Relaxed structures: Ba2Bi2O5

In Ba2Bi2O5, every Ba atom was replaced by Ca, Sr or Pb. Each began in the structure of Ba2Bi2O5, and the atoms and the lattice relaxed within its symmetry.

Ba2Bi2O5 (P21/c), relaxed in PBE (VASP):
{"group": "P2_1/c", "cell": {"a": 7.603, "b": 7.558, "c": 6.366, "beta": 100.69}, "sites": [["Ba", "4e", 0.1358, 0.5728, 0.2797], ["Bi", "4e", 0.3685, 0.117, 0.2651], ["O", "2b", 0.5, 0, 0], ["O", "4e", 0.1796, 0.5877, 0.7219], ["O", "4e", 0.1997, 0.2205, 0.5408]]}

Sr2Bi2O5 (P21/c), relaxed in PBE (VASP):
{"group": "P2_1/c", "cell": {"a": 7.343, "b": 7.056, "c": 6.408, "beta": 103.16}, "sites": [["Bi", "4e", 0.3736, 0.1166, 0.2676], ["O", "2b", 0.5, 0, 0], ["O", "4e", 0.1723, 0.5984, 0.6946], ["O", "4e", 0.1979, 0.196, 0.5491], ["Sr", "4e", 0.1251, 0.5733, 0.2907]]}

Sr2Bi2O5 (P21/c), held on the lattice of Ba2Bi2O5, relaxed in PBE (VASP):
{"group": "P2_1/c", "cell": {"a": 7.603, "b": 7.558, "c": 6.365, "beta": 100.68}, "sites": [["Bi", "4e", 0.3566, 0.1148, 0.2553], ["O", "2b", 0.5, 0, 0], ["O", "4e", 0.1615, 0.5879, 0.689], ["O", "4e", 0.1931, 0.196, 0.5573], ["Sr", "4e", 0.1218, 0.583, 0.2823]]}
